Co5SbAs (Fd-3m)

The starting structure is that of Pd5SbAs (Fd-3m), with Pd replaced by Co.

Method
VASP relaxed the atoms and the lattice in PBE, with PBE PAW potentials (Co, As, Sb), a 520 eV cutoff, Gaussian smearing of 0.1 eV and 4×4×4 k-points along the computed cell's own vectors. The spins are collinear and spin–orbit coupling is left out, so no moment has an orbital part. An atom's moment is the part within a sphere round it, so the atoms' moments needn't add up to the cell's. In a test, such moments on V to Ni lay typically 0.2 to 0.4 μB from measured ordered moments.

Computing times, on virtual CPUs of a shared server
Method | k-points | Work | Runs | Total CPU time
PBE (VASP) | 4×4×4 | 1 cell of 28 atoms, relaxed | 6 | 3.3 h
A total includes any relaxation, mostly from another method's geometry, and further runs for band edges, spin states, other properties or references, whose cells and meshes can differ.

A machine-learned potential finds that the relaxed structure, once disturbed, distorts and gains about 27 meV per atom or more. The PBE formation energy is against the pure elements, each relaxed by the same method, and has no fitted corrections. In a test on known compounds, such values lay typically 0.05 eV per atom from measured enthalpies, and over 0.18 in one case of ten.

Structure
The crystal is cubic, Fd-3m (No. 227, origin choice 1), with a = 11.428 Å. These and the sites are of the conventional cell, and the computed one has 28 atoms.

Element | Site | Position | Spin moment in PBE (μB)
Co | 48f | 0, 0, 0.2275 | 1.02
Co | 32e | 0.1038, 0.1038, 0.3962 | 1.28
As | 16c | 0.1250, 0.1250, 0.1250 | −0.03
Sb | 16d | 0.1250, 0.1250, 0.6250 | −0.01

Results
Net spin moment of the 28-atom cell: PBE gives 21.99 μB
Formation energy: PBE gives 0.111 eV/atom
Volume: PBE gives 13.33 Å³ per atom

In PBE the state given has parallel spins, and no gap or one of under 0.1 eV. Its spins started with sizes of 2.5 μB on Co. The crystal was relaxed from a start with parallel spins. No other order was tried, so the true one is left open. The relaxation kept the symmetry of the atoms and their starting spins. Any distortions of under 0.02 Å were then averaged out.

As the formation energy is positive, the crystal is unstable against its elements in this method.